Crystal record: Hf2Sn2S7Se (Cm)

The starting structure is that of SnS2 (Fd-3m), with 1/8 of the S replaced by Se and 1/2 of the Sn replaced by Hf in one ordered arrangement.

How was it computed?
VASP relaxed the cell in PBEsol, with PBE PAW potentials (S, Se, Sn_d, Hf_pv), a 450 eV cutoff, Gaussian smearing of 0.02 eV. That geometry also served for the hybrid HSE06@PBE (GPAW). A copy was also relaxed with the machine-learned potential SevenNet-0.

Computing times, on virtual CPUs of a shared server
Method | k-points | One run
PBEsol (VASP) | 4×4×4 | not given
HSE06@PBE (GPAW) | 2×2×2 | 2.4 min on 2 CPUs
SevenNet-0 | n/a | under 1 s on 1 CPU
One run is the wall time to compute the 12-atom cell from scratch, at fixed geometry with those k-points, plus any analysis of its bands, orbitals and charges, which differs between methods.

The formation energy's elemental references include the S8 molecule.

Where are the atoms?
The crystal is monoclinic (Cm). Its primitive cell in extended XYZ format, in Å:
12
Lattice="3.6252 -6.3553 0.0009 -3.6252 -6.3553 0.0009 0 4.1129 -6.0163" pbc="T T T"
S 1.795 -5.338 -3.674
S -1.795 -5.338 -3.674
S 0 -2.258 -3.822
S 0 -4.086 -0.783
S -1.777 -7.494 -0.73
S 1.777 -7.494 -0.73
S 0 -8.468 -3.686
Se 0 -10.818 -0.865
Sn 0 -6.299 -2.116
Sn 0 -4.552 -5.302
Hf -1.785 -3.132 -2.343
Hf 1.785 -3.132 -2.343

Hf has 5 S at 2.48 to 2.58 and 1 Se at 2.71 Å.

What does the calculation predict?
Property | PBEsol | HSE06@PBE | SevenNet-0
Band gap (eV) | 0.20 | 0.92 | n/a
Formation energy (eV/atom) | −0.929 | n/a | −0.960
Volume per atom (Å³) | 23.10 | n/a | 24.15
Bulk modulus (GPa) | n/a | n/a | 35

The PBEsol gap is so narrow that the bands may be crossed or inverted.

What is known of its stability?
At 0 K, SevenNet-0 finds no imaginary vibration at the zone centre.